Computed properties of NbMo2SiC4 (P3m1)

This crystal was built from ZrMo2SiC4 (P3m1; itself made from SiC by substitution) by replacing Zr by Nb.

Method
We optimised the atoms and lattice with plane-wave r2SCAN in our DFT code, keeping the symmetry. For comparison we relaxed it with the hybrid HSE06 (our DFT code) and PBEsol (our DFT code).

Computing times, on virtual CPUs of a shared AMD EPYC server
Method | k-points | One run
r2SCAN (our DFT code) | 12×12×4 | 50 s on 1 CPU
PBEsol (our DFT code) | 12×12×4 | 28 s on 1 CPU
LAK (VASP) | 12×12×4 | not given
TM (VASP) | 12×12×4 | not given
HSE06 (our DFT code) | 10×10×3 | 76 s on 2 CPUs
One run is the wall time to compute the 8-atom cell from scratch, at fixed geometry with those k-points, plus any analysis of its bands, orbitals and charges, which differs between methods.

The formation energy's elemental references include diamond-cubic C. HSE06 tends to make a metal's bands too wide and its moments too large, so a GGA is often nearer to measurement. The density of states is a broadened average over interpolated bands, and can be 20% or more from the value at the Fermi level itself.

Properties
Property | r2SCAN | HSE06 | PBEsol
Formation energy (eV/atom) | 0.059 | 0.130 | 0.150
Volume per atom (Å³) | 12.28 | 12.06 | 12.06
Bulk modulus (GPa) | n/a | 229 | 220
Density of states at E_F (states/eV per atom) | 0.12 | 0.10 | 0.12

It has no band gap in r2SCAN, and the states at the Fermi level are mainly Mo d. It has none in HSE06 either.

Stability
At 0 K, r2SCAN finds no imaginary vibration at the zone centre. In r2SCAN it is unstable against its elements.

Structure
data_NbMo2SiC4
_symmetry_space_group_name_H-M 'P3m1'
_symmetry_Int_Tables_number 156
_cell_length_a 3.429
_cell_length_b 3.429
_cell_length_c 9.652
_cell_angle_alpha 90
_cell_angle_beta 90
_cell_angle_gamma 120
loop_
_atom_site_label
_atom_site_fract_x
_atom_site_fract_y
_atom_site_fract_z
C1 0 0 0.7538
C2 0.6667 0.3333 0.2206
C3 0.3333 0.6667 0.4708
C4 0.3333 0.6667 0.9898
Si1 0 0 0.9495
Nb1 0.3333 0.6667 0.6954
Mo1 0.6667 0.3333 0.4395
Mo2 0.3333 0.6667 0.2327